Relaxed structures: C6H4BrNO3

Hydrostatic pressure was applied to C6H4BrNO3. The atoms and the lattice relaxed at each pressure.

C6H4BrNO3 (P21/c), relaxed in HSE06+D3 (VASP):
{"group": "P2_1/c", "cell": {"a": 7.321, "b": 10.801, "c": 9.906, "beta": 109.38}, "sites": [["Br", "4e", 0.095, 0.6594, 0.9531], ["C", "4e", 0.0523, 0.1056, 0.7259], ["C", "4e", 0.0665, 0.5078, 0.2893], ["C", "4e", 0.1986, 0.0079, 0.929], ["C", "4e", 0.2564, 0.1295, 0.9419], ["C", "4e", 0.3803, 0.1946, 0.06], ["C", "4e", 0.4233, 0.1841, 0.563], ["H", "4e", 0.0103, 0.0904, 0.2581], ["H", "4e", 0.2464, 0.5608, 0.5126], ["H", "4e", 0.3757, 0.119, 0.4757], ["H", "4e", 0.4402, 0.1401, 0.1565], ["N", "4e", 0.4576, 0.63, 0.8082], ["O", "4e", 0.1653, 0.1901, 0.8149], ["O", "4e", 0.3821, 0.6946, 0.7013], ["O", "4e", 0.4341, 0.5166, 0.8084]]}

C6H4BrNO3 (P21/c), relaxed in rVV10 (our DFT code):
{"group": "P2_1/c", "cell": {"a": 7.051, "b": 10.684, "c": 9.784, "beta": 107.71}, "sites": [["Br", "4e", 0.0975, 0.6596, 0.9599], ["C", "4e", 0.0502, 0.1033, 0.7219], ["C", "4e", 0.0616, 0.5126, 0.2857], ["C", "4e", 0.1943, 0.0019, 0.9259], ["C", "4e", 0.2568, 0.1258, 0.9406], ["C", "4e", 0.382, 0.1906, 0.0592], ["C", "4e", 0.4258, 0.1851, 0.5633], ["H", "4e", 0.0184, 0.0961, 0.2625], ["H", "4e", 0.2403, 0.5684, 0.5099], ["H", "4e", 0.3773, 0.1186, 0.4757], ["H", "4e", 0.4421, 0.1342, 0.1558], ["N", "4e", 0.4536, 0.6304, 0.8076], ["O", "4e", 0.1664, 0.1895, 0.8121], ["O", "4e", 0.373, 0.6971, 0.699], ["O", "4e", 0.4306, 0.5131, 0.8068]]}

C6H4BrNO3 (P21/c), relaxed in r2SCAN+D3(BJ) (our DFT code):
{"group": "P2_1/c", "cell": {"a": 7.104, "b": 10.77, "c": 9.692, "beta": 107.39}, "sites": [["Br", "4e", 0.0932, 0.6591, 0.9545], ["C", "4e", 0.053, 0.1034, 0.7256], ["C", "4e", 0.0642, 0.511, 0.2892], ["C", "4e", 0.1973, 0.0032, 0.9288], ["C", "4e", 0.2591, 0.1252, 0.9423], ["C", "4e", 0.3839, 0.1897, 0.0599], ["C", "4e", 0.4252, 0.1877, 0.5633], ["H", "4e", 0.0156, 0.0929, 0.2585], ["H", "4e", 0.2435, 0.566, 0.5128], ["H", "4e", 0.3741, 0.1217, 0.4765], ["H", "4e", 0.4461, 0.1344, 0.1562], ["N", "4e", 0.4541, 0.6341, 0.808], ["O", "4e", 0.1686, 0.1875, 0.8146], ["O", "4e", 0.3726, 0.6998, 0.7019], ["O", "4e", 0.4338, 0.5195, 0.8067]]}

C6H4BrNO3 (P21/c), relaxed in r2SCAN+rVV10 (our DFT code):
{"group": "P2_1/c", "cell": {"a": 7.005, "b": 10.734, "c": 9.635, "beta": 106.78}, "sites": [["Br", "4e", 0.0945, 0.6594, 0.9555], ["C", "4e", 0.0519, 0.1034, 0.7247], ["C", "4e", 0.063, 0.5116, 0.2882], ["C", "4e", 0.1967, 0.0024, 0.9278], ["C", "4e", 0.2586, 0.1249, 0.9415], ["C", "4e", 0.3836, 0.1894, 0.0595], ["C", "4e", 0.4239, 0.1873, 0.5632], ["H", "4e", 0.0173, 0.0939, 0.2599], ["H", "4e", 0.2432, 0.5671, 0.512], ["H", "4e", 0.3721, 0.1208, 0.4764], ["H", "4e", 0.4464, 0.1337, 0.1558], ["N", "4e", 0.4554, 0.6336, 0.8077], ["O", "4e", 0.1679, 0.1878, 0.8138], ["O", "4e", 0.3728, 0.6998, 0.7019], ["O", "4e", 0.4362, 0.5185, 0.8061]]}

C6H4BrNO3 (P21/c), at 1 GPa, relaxed in HSE06+D3 (VASP):
{"group": "P2_1/c", "cell": {"a": 6.943, "b": 10.613, "c": 9.688, "beta": 107.54}, "sites": [["Br", "4e", 0.1017, 0.6541, 0.9582], ["C", "4e", 0.0448, 0.099, 0.7222], ["C", "4e", 0.0581, 0.5166, 0.2859], ["C", "4e", 0.1924, 0.5012, 0.4265], ["C", "4e", 0.2521, 0.1226, 0.9398], ["C", "4e", 0.3777, 0.1888, 0.0586], ["C", "4e", 0.4173, 0.1871, 0.5614], ["H", "4e", 0.021, 0.1006, 0.2617], ["H", "4e", 0.2403, 0.5711, 0.5107], ["H", "4e", 0.3653, 0.1207, 0.4739], ["H", "4e", 0.4411, 0.1331, 0.1554], ["N", "4e", 0.4632, 0.6315, 0.8094], ["O", "4e", 0.1602, 0.1847, 0.8122], ["O", "4e", 0.3791, 0.6971, 0.703], ["O", "4e", 0.4476, 0.5154, 0.8085]]}

C6H4BrNO3 (P21/c), at 1 GPa, relaxed in rVV10 (our DFT code):
{"group": "P2_1/c", "cell": {"a": 6.793, "b": 10.516, "c": 9.643, "beta": 106.5}, "sites": [["Br", "4e", 0.1004, 0.6552, 0.9643], ["C", "4e", 0.0453, 0.0979, 0.7188], ["C", "4e", 0.0542, 0.5197, 0.2835], ["C", "4e", 0.1893, 0.5053, 0.4241], ["C", "4e", 0.2554, 0.1201, 0.9383], ["C", "4e", 0.3819, 0.186, 0.0573], ["C", "4e", 0.4228, 0.1873, 0.5608], ["H", "4e", 0.029, 0.1041, 0.2641], ["H", "4e", 0.2348, 0.5763, 0.509], ["H", "4e", 0.3713, 0.1198, 0.4728], ["H", "4e", 0.4438, 0.1288, 0.1543], ["N", "4e", 0.4577, 0.6309, 0.8096], ["O", "4e", 0.1651, 0.185, 0.8091], ["O", "4e", 0.3702, 0.6982, 0.7013], ["O", "4e", 0.4422, 0.5111, 0.808]]}

C6H4BrNO3 (P21/c), at 1 GPa, relaxed in r2SCAN+D3(BJ) (our DFT code):
{"group": "P2_1/c", "cell": {"a": 6.818, "b": 10.55, "c": 9.556, "beta": 106.18}, "sites": [["Br", "4e", 0.0997, 0.6542, 0.9596], ["C", "4e", 0.0457, 0.0977, 0.7218], ["C", "4e", 0.0562, 0.5191, 0.2862], ["C", "4e", 0.1913, 0.5044, 0.4263], ["C", "4e", 0.2547, 0.1202, 0.9396], ["C", "4e", 0.3803, 0.1862, 0.0579], ["C", "4e", 0.4198, 0.1883, 0.5613], ["H", "4e", 0.0254, 0.1028, 0.2614], ["H", "4e", 0.2381, 0.5747, 0.5112], ["H", "4e", 0.3674, 0.1209, 0.4742], ["H", "4e", 0.4436, 0.1298, 0.1546], ["N", "4e", 0.46, 0.6335, 0.8092], ["O", "4e", 0.1636, 0.1837, 0.8112], ["O", "4e", 0.3743, 0.7005, 0.7031], ["O", "4e", 0.4436, 0.5162, 0.807]]}

C6H4BrNO3 (P21/c), at 1 GPa, relaxed in r2SCAN+rVV10 (our DFT code):
{"group": "P2_1/c", "cell": {"a": 6.751, "b": 10.523, "c": 9.512, "beta": 105.71}, "sites": [["Br", "4e", 0.0988, 0.6541, 0.9607], ["C", "4e", 0.0457, 0.0973, 0.7211], ["C", "4e", 0.0542, 0.5197, 0.2857], ["C", "4e", 0.1901, 0.5054, 0.4258], ["C", "4e", 0.2556, 0.1192, 0.9388], ["C", "4e", 0.3816, 0.185, 0.0572], ["C", "4e", 0.4206, 0.189, 0.5607], ["H", "4e", 0.0292, 0.1034, 0.2617], ["H", "4e", 0.2362, 0.5759, 0.5111], ["H", "4e", 0.3675, 0.1212, 0.4735], ["H", "4e", 0.4451, 0.1284, 0.1542], ["N", "4e", 0.4597, 0.634, 0.8095], ["O", "4e", 0.1651, 0.1832, 0.8102], ["O", "4e", 0.3727, 0.7013, 0.7037], ["O", "4e", 0.445, 0.5162, 0.8069]]}

C6H4BrNO3 (P21/c), at 2 GPa, relaxed in HSE06+D3 (VASP):
{"group": "P2_1/c", "cell": {"a": 6.758, "b": 10.457, "c": 9.547, "beta": 106.46}, "sites": [["Br", "4e", 0.1061, 0.6521, 0.9617], ["C", "4e", 0.0398, 0.0957, 0.7197], ["C", "4e", 0.0522, 0.5217, 0.2839], ["C", "4e", 0.1884, 0.5063, 0.4248], ["C", "4e", 0.2497, 0.1192, 0.938], ["C", "4e", 0.3761, 0.1861, 0.0573], ["C", "4e", 0.4146, 0.1878, 0.5601], ["H", "4e", 0.0285, 0.1068, 0.2635], ["H", "4e", 0.2366, 0.5771, 0.5098], ["H", "4e", 0.3616, 0.1204, 0.4722], ["H", "4e", 0.4401, 0.1294, 0.1545], ["N", "4e", 0.4662, 0.6315, 0.8101], ["O", "4e", 0.1572, 0.1824, 0.8099], ["O", "4e", 0.3785, 0.6982, 0.7039], ["O", "4e", 0.4537, 0.5135, 0.8084]]}

C6H4BrNO3 (P21/c), at 2 GPa, relaxed in rVV10 (our DFT code):
{"group": "P2_1/c", "cell": {"a": 6.618, "b": 10.425, "c": 9.531, "beta": 105.72}, "sites": [["Br", "4e", 0.1072, 0.6527, 0.9674], ["C", "4e", 0.0384, 0.0948, 0.7167], ["C", "4e", 0.0478, 0.5239, 0.2817], ["C", "4e", 0.1851, 0.5094, 0.4227], ["C", "4e", 0.2514, 0.1172, 0.9371], ["C", "4e", 0.3784, 0.1839, 0.0564], ["C", "4e", 0.4165, 0.1879, 0.5594], ["H", "4e", 0.036, 0.1093, 0.2658], ["H", "4e", 0.2319, 0.581, 0.5081], ["H", "4e", 0.3627, 0.1203, 0.4706], ["H", "4e", 0.4421, 0.1265, 0.1539], ["N", "4e", 0.4647, 0.6302, 0.8109], ["O", "4e", 0.1595, 0.1827, 0.8074], ["O", "4e", 0.3725, 0.6972, 0.7021], ["O", "4e", 0.4537, 0.5091, 0.8095]]}

C6H4BrNO3 (P21/c), at 2 GPa, relaxed in r2SCAN+D3(BJ) (our DFT code):
{"group": "P2_1/c", "cell": {"a": 6.622, "b": 10.432, "c": 9.453, "beta": 105.32}, "sites": [["Br", "4e", 0.1043, 0.6514, 0.9629], ["C", "4e", 0.0405, 0.0941, 0.7194], ["C", "4e", 0.0505, 0.5241, 0.2842], ["C", "4e", 0.1877, 0.5094, 0.4247], ["C", "4e", 0.2523, 0.1166, 0.938], ["C", "4e", 0.3785, 0.1834, 0.0567], ["C", "4e", 0.4156, 0.1894, 0.5598], ["H", "4e", 0.0325, 0.1088, 0.2632], ["H", "4e", 0.235, 0.5803, 0.5101], ["H", "4e", 0.3611, 0.1215, 0.4722], ["H", "4e", 0.4432, 0.1267, 0.1538], ["N", "4e", 0.4654, 0.6332, 0.8103], ["O", "4e", 0.1601, 0.1809, 0.8092], ["O", "4e", 0.375, 0.7005, 0.7042], ["O", "4e", 0.4541, 0.5144, 0.8076]]}

C6H4BrNO3 (P21/c), at 2 GPa, relaxed in r2SCAN+rVV10 (our DFT code):
{"group": "P2_1/c", "cell": {"a": 6.571, "b": 10.408, "c": 9.425, "beta": 104.96}, "sites": [["Br", "4e", 0.103, 0.6513, 0.9636], ["C", "4e", 0.041, 0.0938, 0.719], ["C", "4e", 0.0496, 0.5245, 0.2839], ["C", "4e", 0.1871, 0.5101, 0.4243], ["C", "4e", 0.2532, 0.1159, 0.9374], ["C", "4e", 0.3797, 0.1826, 0.0562], ["C", "4e", 0.4168, 0.1898, 0.5593], ["H", "4e", 0.0348, 0.1093, 0.2635], ["H", "4e", 0.2339, 0.5811, 0.5101], ["H", "4e", 0.3621, 0.1215, 0.4717], ["H", "4e", 0.4443, 0.1257, 0.1536], ["N", "4e", 0.4646, 0.6336, 0.8104], ["O", "4e", 0.1617, 0.1808, 0.8086], ["O", "4e", 0.3734, 0.7011, 0.7045], ["O", "4e", 0.4547, 0.5143, 0.8073]]}

C6H4BrNO3 (P21/c), at 3 GPa, relaxed in HSE06+D3 (VASP):
{"group": "P2_1/c", "cell": {"a": 6.604, "b": 10.328, "c": 9.472, "beta": 105.77}, "sites": [["Br", "4e", 0.1056, 0.6498, 0.9641], ["C", "4e", 0.0383, 0.0923, 0.7181], ["C", "4e", 0.0479, 0.5263, 0.2828], ["C", "4e", 0.1854, 0.5112, 0.424], ["C", "4e", 0.2499, 0.1154, 0.937], ["C", "4e", 0.3771, 0.1828, 0.0566], ["C", "4e", 0.4155, 0.1894, 0.559], ["H", "4e", 0.0351, 0.1121, 0.2645], ["H", "4e", 0.2326, 0.5828, 0.5095], ["H", "4e", 0.362, 0.1213, 0.4707], ["H", "4e", 0.4408, 0.1256, 0.1543], ["N", "4e", 0.466, 0.6323, 0.8107], ["O", "4e", 0.1583, 0.1796, 0.8085], ["O", "4e", 0.3757, 0.6997, 0.7045], ["O", "4e", 0.4563, 0.5127, 0.8085]]}

C6H4BrNO3 (P21/c), at 3 GPa, relaxed in rVV10 (our DFT code):
{"group": "P2_1/c", "cell": {"a": 6.495, "b": 10.335, "c": 9.45, "beta": 105.07}, "sites": [["Br", "4e", 0.1089, 0.6515, 0.9696], ["C", "4e", 0.0351, 0.0927, 0.7152], ["C", "4e", 0.0431, 0.527, 0.2805], ["C", "4e", 0.1819, 0.5129, 0.4217], ["C", "4e", 0.2503, 0.1145, 0.936], ["C", "4e", 0.3778, 0.1815, 0.0557], ["C", "4e", 0.4148, 0.189, 0.5582], ["H", "4e", 0.0427, 0.1128, 0.2667], ["H", "4e", 0.2287, 0.585, 0.5076], ["H", "4e", 0.36, 0.1212, 0.4689], ["H", "4e", 0.442, 0.1238, 0.1537], ["N", "4e", 0.4674, 0.6303, 0.8118], ["O", "4e", 0.1583, 0.1809, 0.8061], ["O", "4e", 0.3725, 0.6975, 0.7028], ["O", "4e", 0.4592, 0.5081, 0.8104]]}

C6H4BrNO3 (P21/c), at 3 GPa, relaxed in r2SCAN+D3(BJ) (our DFT code):
{"group": "P2_1/c", "cell": {"a": 6.488, "b": 10.328, "c": 9.379, "beta": 104.69}, "sites": [["Br", "4e", 0.1052, 0.65, 0.9652], ["C", "4e", 0.038, 0.0919, 0.7179], ["C", "4e", 0.0465, 0.5274, 0.2831], ["C", "4e", 0.1851, 0.5129, 0.4238], ["C", "4e", 0.2518, 0.114, 0.937], ["C", "4e", 0.3787, 0.1813, 0.056], ["C", "4e", 0.4152, 0.1901, 0.5588], ["H", "4e", 0.0385, 0.1127, 0.2642], ["H", "4e", 0.232, 0.5844, 0.5097], ["H", "4e", 0.3602, 0.1217, 0.4708], ["H", "4e", 0.4435, 0.1242, 0.1537], ["N", "4e", 0.4666, 0.6333, 0.8108], ["O", "4e", 0.1597, 0.1792, 0.8079], ["O", "4e", 0.3738, 0.7009, 0.7046], ["O", "4e", 0.4578, 0.5131, 0.8079]]}

C6H4BrNO3 (P21/c), at 3 GPa, relaxed in r2SCAN+rVV10 (our DFT code):
{"group": "P2_1/c", "cell": {"a": 6.446, "b": 10.308, "c": 9.355, "beta": 104.37}, "sites": [["Br", "4e", 0.1042, 0.6499, 0.9658], ["C", "4e", 0.0383, 0.0916, 0.7176], ["C", "4e", 0.0454, 0.5278, 0.2828], ["C", "4e", 0.1844, 0.5136, 0.4235], ["C", "4e", 0.2524, 0.1133, 0.9365], ["C", "4e", 0.3795, 0.1805, 0.0556], ["C", "4e", 0.416, 0.1906, 0.5584], ["H", "4e", 0.0408, 0.1131, 0.2644], ["H", "4e", 0.2309, 0.5852, 0.5097], ["H", "4e", 0.3608, 0.1219, 0.4703], ["H", "4e", 0.4442, 0.1231, 0.1534], ["N", "4e", 0.4662, 0.6337, 0.811], ["O", "4e", 0.1609, 0.1791, 0.8074], ["O", "4e", 0.3726, 0.7016, 0.705], ["O", "4e", 0.4588, 0.5132, 0.8077]]}
